Relaxed structures: In2Ga2STe5

One point defect at a time was put into In2Ga2STe5: Ga vacancy (site 2 of 2); S-on-Te antisite (next to 1 Ga and 2 In); Ga interstitial. The perfect cell has 30 atoms. Its lattice was held, and the atoms relaxed.

A neutral Ga vacancy (site 2 of 2) in In2Ga2STe5 (Cm), 30-atom cell, relaxed in r2SCAN:
29
Lattice="7.063 -6.3063 0.0858 -7.063 -6.3063 -0.0858 5.293 0 -11.0575" pbc="T T T"
Te 4.639 -9.537 -9.656
Te 4.639 -3.075 -9.656
Te 4.532 -6.306 -9.451
Ga 2.2 -10.454 -9.245
Ga 1.953 -6.306 -9.208
Ga 2.2 -2.158 -9.245
Te 8.615 -6.306 -7.863
Te 1.311 -8.431 -7.711
Te 1.311 -4.181 -7.711
Ga 5.751 -10.275 -7.33
Ga 5.751 -2.338 -7.33
Te -2.118 -6.306 -6.253
Te 4.994 -8.32 -5.836
Te 4.994 -4.293 -5.836
Te 2.092 -6.306 -4.359
Te 2.125 -10.624 -4.339
Te 2.125 -1.989 -4.339
In -0.591 -6.306 -3.8
In -0.555 -10.478 -3.635
In -0.555 -2.135 -3.635
S -1.156 -8.32 -2.305
S -1.156 -4.292 -2.305
S 5.924 -6.306 -2.173
In -3.647 -8.361 -1.996
In 3.438 -6.306 -1.958
In -3.647 -4.251 -1.996
Te -4.755 -6.306 -0.395
Te 2.538 -8.419 -0.344
Te 2.538 -4.194 -0.344

A neutral Ga vacancy (site 2 of 2) in In2Ga2STe5 (Cm), 30-atom cell, relaxed in PBEsol:
29
Lattice="6.9225 -6.2296 0.0998 -6.9225 -6.2296 -0.0998 5.1625 0 -10.7862" pbc="T T T"
Te 4.55 -9.386 -9.481
Te 4.55 -3.073 -9.481
Te 4.483 -6.23 -9.214
Ga 2.123 -10.313 -9.02
Ga 1.903 -6.23 -8.99
Ga 2.123 -2.147 -9.02
Te 8.408 -6.23 -7.599
Te 1.304 -8.318 -7.438
Te 1.304 -4.141 -7.438
Ga 5.603 -10.149 -7.147
Ga 5.603 -2.31 -7.147
Te -2.208 -6.23 -6.102
Te 4.789 -8.192 -5.672
Te 4.789 -4.268 -5.672
Te 2.127 -10.489 -4.342
Te 2.083 -6.23 -4.337
Te 2.127 -1.97 -4.342
In -0.585 -6.23 -3.727
In -0.527 -10.36 -3.548
In -0.527 -2.099 -3.548
S -1.086 -8.224 -2.188
S -1.086 -4.235 -2.188
In -3.576 -8.264 -1.981
S 5.873 -6.23 -2.021
In -3.576 -4.195 -1.981
In 3.388 -6.23 -1.922
Te -4.729 -6.23 -0.4
Te 2.405 -8.31 -0.331
Te 2.405 -4.15 -0.331

A neutral S-on-Te antisite (next to 1 Ga and 2 In) in In2Ga2STe5 (Cm), 30-atom cell, relaxed in r2SCAN:
30
Lattice="7.063 -6.3063 0.0858 -7.063 -6.3063 -0.0858 5.293 0 -11.0575" pbc="T T T"
Te 4.625 -10.53 -9.776
Te 4.67 -6.306 -9.778
Te 4.625 -2.083 -9.776
Ga 2.14 -6.306 -9.369
Ga 2.135 -10.527 -9.19
Ga 2.135 -2.085 -9.19
Te 1.397 -8.362 -7.787
Te 1.397 -4.251 -7.787
Te 8.451 -6.306 -7.582
Ga 5.807 -10.52 -7.5
Ga 5.792 -6.306 -7.466
Ga 5.807 -2.093 -7.5
Te -2.066 -6.306 -6.104
Te 5.012 -8.425 -6.003
Te 5.012 -4.187 -6.003
Te 2.09 -6.306 -4.315
Te 2.099 -10.539 -4.189
Te 2.099 -2.074 -4.189
In -0.554 -6.306 -3.681
In -0.569 -10.507 -3.64
In -0.569 -2.105 -3.64
S -1.234 -8.385 -2.322
S -1.234 -4.228 -2.322
S 5.8 -6.306 -2.237
In 3.302 -6.306 -1.873
In -3.717 -8.317 -1.845
In -3.717 -4.295 -1.845
S -4.252 -6.306 -0.376
Te 2.408 -8.438 -0.227
Te 2.408 -4.175 -0.227

A neutral S-on-Te antisite (next to 1 Ga and 2 In) in In2Ga2STe5 (Cm), 30-atom cell, relaxed in PBEsol:
30
Lattice="6.9225 -6.2296 0.0998 -6.9225 -6.2296 -0.0998 5.1625 0 -10.7862" pbc="T T T"
Te 4.543 -10.411 -9.623
Te 4.605 -6.23 -9.616
Te 4.543 -2.048 -9.623
Ga 2.082 -6.23 -9.15
Ga 2.066 -10.4 -8.978
Ga 2.066 -2.059 -8.978
Te 1.396 -8.259 -7.526
Te 1.396 -4.2 -7.526
Ga 5.67 -10.39 -7.316
Ga 5.663 -6.23 -7.273
Te 8.31 -6.23 -7.307
Ga 5.67 -2.069 -7.316
Te -2.13 -6.23 -5.951
Te 4.801 -8.324 -5.837
Te 4.801 -4.135 -5.837
Te 2.095 -6.23 -4.289
Te 2.093 -10.411 -4.182
Te 2.093 -2.048 -4.182
In -0.562 -10.382 -3.555
In -0.54 -6.23 -3.598
In -0.562 -2.077 -3.555
S -1.151 -8.284 -2.186
S -1.151 -4.175 -2.186
S 5.736 -6.23 -2.079
In -3.641 -8.227 -1.819
In 3.236 -6.23 -1.811
In -3.641 -4.232 -1.819
S -4.256 -6.23 -0.375
Te 2.245 -8.338 -0.204
Te 2.245 -4.121 -0.204

A neutral Ga interstitial in In2Ga2STe5 (Cm), 30-atom cell, relaxed in r2SCAN:
31
Lattice="7.063 -6.3063 0.0858 -7.063 -6.3063 -0.0858 5.293 0 -11.0575" pbc="T T T"
Te 4.366 -6.391 -9.907
Te 4.366 -2.018 -9.907
Te 4.662 -10.51 -9.7
Ga 2.151 -10.51 -9.192
Ga 1.838 -6.381 -9.211
Ga 8.901 -8.333 -9.125
Te 1.39 -4.204 -7.706
Te 1.344 -8.468 -7.645
Te 8.407 -6.246 -7.559
Ga 5.724 -6.264 -7.493
Ga 5.724 -2.144 -7.493
Ga 5.821 -10.51 -7.401
Te -2.058 -6.293 -6.076
Te 5.005 -8.421 -5.99
Te 5.02 -4.204 -5.95
Te 2.234 -6.385 -4.407
Te 2.234 -2.023 -4.407
Te 2.318 -10.51 -3.957
In -0.408 -6.365 -3.712
In -0.408 -2.043 -3.712
In -0.421 -10.51 -3.58
S -1.204 -8.352 -2.32
S -0.348 -4.204 -2.324
S 5.859 -6.362 -2.234
In -3.713 -8.338 -2.001
In 3.35 -6.377 -1.915
In -3.932 -4.204 -1.404
Ga -1.547 -4.204 -0.324
Te 2.536 -4.204 -0.274
Te -5.038 -6.529 -0.235
Te 2.025 -8.186 -0.149

A neutral Ga interstitial in In2Ga2STe5 (Cm), 30-atom cell, relaxed in PBEsol:
31
Lattice="6.9225 -6.2296 0.0998 -6.9225 -6.2296 -0.0998 5.1625 0 -10.7862" pbc="T T T"
Te 4.292 -6.375 -9.705
Te 4.292 -1.931 -9.705
Te 4.598 -10.383 -9.546
Ga 2.096 -10.383 -8.957
Ga 1.778 -6.294 -8.964
Ga 8.701 -8.242 -8.864
Te 1.337 -8.366 -7.367
Te 1.407 -4.153 -7.411
Ga 5.591 -6.19 -7.297
Te 8.26 -6.17 -7.267
Ga 5.591 -2.116 -7.297
Ga 5.701 -10.383 -7.213
Te -2.163 -6.214 -5.94
Te 4.759 -8.322 -5.84
Te 4.767 -4.153 -5.791
Te 2.211 -6.3 -4.374
Te 2.211 -2.006 -4.374
Te 2.334 -10.383 -3.975
In -0.435 -6.306 -3.658
In -0.435 -2 -3.658
In -0.41 -10.383 -3.547
S -0.239 -4.153 -2.284
S -1.142 -8.272 -2.205
S 5.781 -6.264 -2.105
In -3.649 -8.245 -1.95
In 3.273 -6.291 -1.85
In -3.818 -4.153 -1.42
Ga -1.466 -4.153 -0.302
Te -5.001 -6.421 -0.238
Te 2.376 -4.153 -0.222
Te 1.922 -8.114 -0.138
